Crystal record: CsKWF6 (P42/mmc)

CsKWF6 was derived from CsKMoF6 (F-43m; itself made from Cs2MoCl6 by substitution) by replacing Mo by W, then rearranging the K and Cs atoms into a pattern of space group P42/mmc.

How was it computed?
VASP relaxed the cell in LDA, with PBE PAW potentials (F, K_sv, Cs_sv, W_sv), a 520 eV cutoff, Gaussian smearing of 0.1 eV. A copy was also relaxed with the machine-learned potential PET-MAD-S 1.6.

Computing times, on virtual CPUs of a shared server
Method | k-points | One run
LDA (VASP) | 5×5×4 | 2.5 min on 4 CPUs
PET-MAD-S 1.6 | n/a | under 1 s on 1 CPU
One run is the wall time to compute the 18-atom cell from scratch, at fixed geometry with those k-points, plus any analysis of its bands, orbitals and charges, which differs between methods.

A machine-learned potential finds that this structure, once disturbed, distorts and gains at least 24 meV per atom. The density of states is a broadened average over interpolated bands, and can be 20% or more from the value at the Fermi level itself. The orbitals' densities at the program's own Fermi level add up to more than the LDA density of states. Two such values in three are over 10% too low, and some by half. The k-mesh alone can make changes of about 3% in the density of states, so its trend here is hardly resolved.

Where are the atoms?
The crystal is tetragonal (P42/mmc). Its primitive cell in fractional coordinates:
a, b, c = 6.099, 6.099, 7.927 Å; α, β, γ = 90°, 90°, 90°
F 0.7473 0.2915 0.5
F 0.2085 0.7527 0
F 0 0 0.7565
F 0.5 0.5 0.2565
F 0.7473 0.7085 0.5
F 0.2085 0.2473 0
F 0.2527 0.7085 0.5
F 0.7915 0.2473 0
F 0 0 0.2435
F 0.5 0.5 0.7435
F 0.2527 0.2915 0.5
F 0.7915 0.7527 0
K 0 0.5 0.75
K 0 0.5 0.25
Cs 0.5 0 0.25
Cs 0.5 0 0.75
W 0 0 0
W 0.5 0.5 0.5

What does the calculation predict?
Formation energy (eV/atom): LDA gives −2.732, PET-MAD-S 1.6 gives −2.808
Volume per atom (Å³): LDA gives 16.38, PET-MAD-S 1.6 gives 18.24
Density of states within 0.4 eV of E_F (states/eV per atom): LDA gives 0.83

It has no band gap in LDA, and the states at the Fermi level are mainly W d.

What is known of its stability?
At 0 K, PET-MAD-S 1.6 finds almost no stiffness against one strain. In LDA another ordering, of space group P4/nmm, lies 3 meV/atom lower.